Computed properties of Ba2PbV6O18 (C222)

This crystal was derived from BaV2O6 (C222) by replacing 33.3% of the Ba by Pb in an ordered pattern.

Structure relaxed by HSE06 in our DFT code. Also run on that structure: MS2 (VASP). Relaxed separately: r2SCAN (our DFT code) and the machine-learned potential MACE-MPA-0.

Computing times, on virtual CPUs of a shared AMD EPYC server
Method | k-points | One run
HSE06 (our DFT code) | 2×2×2 | 68 s on 2 CPUs
r2SCAN (our DFT code) | 3×3×3 | 82 s on 1 CPU
MS2 (VASP) | 3×3×3 | not given
HISS (our DFT code) | 2×2×2 | 65 s on 2 CPUs
MACE-MPA-0 | n/a | under 1 s on 1 CPU
One run is the wall time to compute the 27-atom cell from scratch, at fixed geometry with those k-points, plus any analysis of its bands, orbitals and charges, which differs between methods. Semilocal runs correct the energies, forces and stresses of HSE06 (our DFT code) and HISS (our DFT code) for a coarse k-mesh, and a single run's time leaves them out.

Spin-orbit coupling is left out of the properties listed below, though the crystal holds Pb. The HSE06 k-mesh is coarse, which can put its gap about 0.05 eV off.

The crystal is orthorhombic, C222 (No. 21), with a = 8.362 Å, b = 12.690 Å, c = 7.912 Å. Its sites are O 4j (0, 1/2, 0.228), 8l (0.092, 0.7606, 0.188), 8l (0.166, 0.0090, 0.711), 8l (0.325, 0.1536, 0.402), 8l (0.257, 0.1310, 0.056); V 4k (1/4, 3/4, 0.070), 8l (0.319, 0.0691, 0.249); Pb 2a (0, 0, 0); Ba 4h (0, 0.1707, 1/2). Pb has 8 O at 2.68 to 2.75 Å.

Property | Method and value
Band gap (eV) | HSE06 gives 4.48, r2SCAN gives 3.11, MS2 gives 3.16
Formation energy (eV/atom) | HSE06 gives −2.537, r2SCAN gives −2.658
Volume per atom (Å³) | HSE06 gives 15.55, r2SCAN gives 15.37, MACE-MPA-0 gives 16.31
Bulk modulus (GPa) | MACE-MPA-0 gives 48
Harmonic-mean electron mass (m_e) | r2SCAN gives 2.967
Shear modulus (GPa) | MACE-MPA-0 gives 18
Debye temperature from elasticity (K) | MACE-MPA-0 gives 277

At 0 K, HSE06 finds no imaginary vibration at the zone centre.